V3PdZn8 (P4/mmm)

V3PdZn8 was derived from V3PtZn8 (P4/mmm; itself made from VZn3 by substitution) by replacing Pt by Pd.

The geometry is from PBE (our DFT code, 420 eV cutoff) under symmetry constraints. Single-point runs followed with LDA (VASP). Values from the machine-learned potential MACE-MPA-0 follow a separate relaxation.

Computing times, on virtual CPUs of a shared Intel Xeon (Granite Rapids) server
Method | k-points | One run
PBE (our DFT code) | 9×9×3 | 2.2 min on 2 CPUs
LDA (VASP) | 9×9×3 | not given
MACE-MPA-0 | n/a | under 1 s on 1 CPU
One run is the wall time to compute the 12-atom cell from scratch, at fixed geometry with those k-points, plus any analysis of its bands, orbitals and charges, which differs between methods.

The density of states is a broadened average over interpolated bands, and can be 20% or more from the value at the Fermi level itself. Bulk V3PdZn8 was computed with parallel spins. At its relaxed geometry under PBE, the lower of two antiparallel starts ends about 20 meV per magnetic atom lower, so the moment, gap and stability given are not the ground state's.

The crystal is tetragonal, P4/mmm (No. 123), with a = 3.828 Å, c = 11.685 Å. Its sites are V 2g (0, 0, 0.3367), 1a (0, 0, 0); Zn 4i (0, 1/2, 0.1680), 2h (1/2, 1/2, 0.3340), 2e (0, 1/2, 1/2); Pd 1c (1/2, 1/2, 0).

At 0 K, MACE-MPA-0 finds no imaginary vibration in a supercell of 48 atoms.

Formation energy (eV/atom): MACE-MPA-0 gives −0.056
Spin moment per atom (μB): LDA gives 0.05
Volume per atom (Å³): MACE-MPA-0 gives 14.30
Bulk modulus (GPa): MACE-MPA-0 gives 122
Density of states within 0.4 eV of E_F (states/eV per atom): LDA gives 0.71